Crystal record: RbK3Na2As2 (P3m1)

The starting structure is a calculated one from the Open Quantum Materials Database.

Method
The geometry is from HSE06 (our DFT code, 420 eV cutoff) under symmetry constraints. Single-point runs followed with TPSS (VASP). Values from r2SCAN (our DFT code) and the machine-learned potential PET-OMat-S follow a separate relaxation.

Computing times, on virtual CPUs of a shared AMD EPYC server
Method | k-points | One run
HSE06 (our DFT code) | 6×6×3 | 55 s on 4 CPUs
r2SCAN (our DFT code) | 6×6×3 | 45 s on 1 CPU
TPSS (VASP) | 6×6×3 | not given
N12-SX (VASP) | 3×3×2 | not given
PET-OMat-S | n/a | under 1 s on 1 CPU
One run is the wall time to compute the 8-atom cell from scratch, at fixed geometry with those k-points, plus any analysis of its bands, orbitals and charges, which differs between methods. Semilocal runs correct the energies, forces and stresses of N12-SX (VASP) for a coarse k-mesh, and a single run's time leaves them out.

Structure
data_RbK3Na2As2
_symmetry_space_group_name_H-M 'P3m1'
_symmetry_Int_Tables_number 156
_cell_length_a 5.362
_cell_length_b 5.362
_cell_length_c 10.805
_cell_angle_alpha 90
_cell_angle_beta 90
_cell_angle_gamma 120
loop_
_atom_site_label
_atom_site_fract_x
_atom_site_fract_y
_atom_site_fract_z
Na1 0.6667 0.3333 0.1745
Na2 0.6667 0.3333 0.6574
K1 0 0 0.3297
K2 0.3333 0.6667 0.4978
K3 0.3333 0.6667 0.8208
As1 0 0 0.6595
As2 0.3333 0.6667 0.1711
Rb1 0 0 0.0011

Properties
Property | Method and value
Band gap (eV) | HSE06 gives 0.68, r2SCAN gives 0.58, TPSS gives 0.26
Formation energy (eV/atom) | HSE06 gives −0.411, r2SCAN gives −0.501, PET-OMat-S gives −0.361
Volume per atom (Å³) | HSE06 gives 33.63, r2SCAN gives 33.23, PET-OMat-S gives 34.68
Bulk modulus (GPa) | PET-OMat-S gives 14
Harmonic-mean electron mass (m_e) | r2SCAN gives 0.145
Harmonic-mean hole mass (m_e) | r2SCAN gives 0.94
Shear modulus (GPa) | PET-OMat-S gives 9
Debye temperature from elasticity (K) | PET-OMat-S gives 193

In HSE06 the gap is direct. MN15-L in the program VASP has no result, as it failed a test of convergence.

Stability
At 0 K, HSE06 finds no imaginary vibration at the zone centre.